Relaxed structures: Co3Ni3Cu

The amount of Pd in Co3Ni3Cu was varied, by putting it in place of one Co atom (next to 9 Co and 3 Ni) in cells of 28 and 14 atoms. In each cell the atoms and the lattice relaxed.

Co3Ni3Cu (R3m), spin-polarized, relaxed in r2SCAN:
{"group": "R3m", "cell": {"a": 2.464, "c": 42.75}, "sites": [["Co", "3a", 0, 0, 0], ["Co", "3a", 0, 0, 0.2873], ["Co", "3a", 0, 0, 0.4286], ["Cu", "3a", 0, 0, 0.5711], ["Ni", "3a", 0, 0, 0.1423], ["Ni", "3a", 0, 0, 0.7145], ["Ni", "3a", 0, 0, 0.8562]]}

Pd substituting for Co (next to 9 Co and 3 Ni) in Co3Ni3Cu (R3m), 8.33% Pd, spin-polarized, relaxed in PBEsol:
{"group": "R3m", "cell": {"a": 4.938, "c": 42.529}, "sites": [["Co", "3a", 0, 0, 0.2873], ["Co", "3a", 0, 0, 0.4293], ["Co", "9b", 0.0008, 0.5004, 0.4291], ["Co", "9b", 0.0079, 0.5039, 0.286], ["Co", "9b", 0.1674, 0.3348, 0.3331], ["Cu", "3a", 0, 0, 0.5703], ["Cu", "9b", 0.1669, 0.3338, 0.9042], ["Ni", "3a", 0, 0, 0.1421], ["Ni", "3a", 0, 0, 0.7147], ["Ni", "3a", 0, 0, 0.8561], ["Ni", "9b", 0.0004, 0.5002, 0.856], ["Ni", "9b", 0.1668, 0.3336, 0.4756], ["Ni", "9b", 0.1692, 0.3383, 0.0492], ["Pd", "3a", 0, 0, 0.0006]]}

Pd substituting for Co (next to 9 Co and 3 Ni) in Co3Ni3Cu (R3m), 8.33% Pd, spin-polarized, relaxed in r2SCAN:
{"group": "R3m", "cell": {"a": 4.964, "c": 42.96}, "sites": [["Co", "3a", 0, 0, 0.5707], ["Co", "3a", 0, 0, 0.7135], ["Co", "9b", 0.1669, 0.3339, 0.3335], ["Co", "9b", 0.1672, 0.3343, 0.9042], ["Co", "9b", 0.1701, 0.3402, 0.0473], ["Cu", "3a", 0, 0, 0.4299], ["Cu", "9b", 0.0001, 0.5001, 0.4295], ["Ni", "3a", 0, 0, 0.144], ["Ni", "3a", 0, 0, 0.2854], ["Ni", "3a", 0, 0, 0.8577], ["Ni", "9b", 0.0002, 0.5001, 0.8574], ["Ni", "9b", 0.0053, 0.5027, 0.284], ["Ni", "9b", 0.1668, 0.3336, 0.4775], ["Pd", "3a", 0, 0, 0.999]]}

Pd substituting for Co (next to 9 Co and 3 Ni) in Co3Ni3Cu (R3m), 16.7% Pd, spin-polarized, relaxed in PBEsol:
14
Lattice="1.245 2.1564 0 -1.245 2.1564 0 0 1.4376 28.4057" pbc="T T T"
Pd 0 4.313 0.023
Ni 0 2.875 2.242
Co 0 1.438 4.204
Ni 0 4.313 6.173
Ni 0 2.875 8.165
Cu 0 1.438 10.196
Co 0 4.313 12.272
Co 0 2.875 14.197
Ni 0 1.438 16.21
Co 0 4.313 18.2
Ni 0 2.875 20.165
Ni 0 1.438 22.157
Cu 0 4.313 24.191
Co 0 2.875 26.242

Pd substituting for Co (next to 9 Co and 3 Ni) in Co3Ni3Cu (R3m), 16.7% Pd, spin-polarized, relaxed in r2SCAN:
14
Lattice="1.2512 2.1671 0 -1.2512 2.1671 0 0 1.4447 28.7043" pbc="T T T"
Pd 0 4.334 0.038
Ni 0 2.889 2.276
Co 0 1.445 4.262
Ni 0 4.334 6.258
Ni 0 2.889 8.255
Cu 0 1.445 10.296
Co 0 4.334 12.394
Co 0 2.889 14.348
Ni 0 1.445 16.378
Co 0 4.334 18.387
Ni 0 2.889 20.379
Ni 0 1.445 22.373
Cu 0 4.334 24.423
Co 0 2.889 26.512
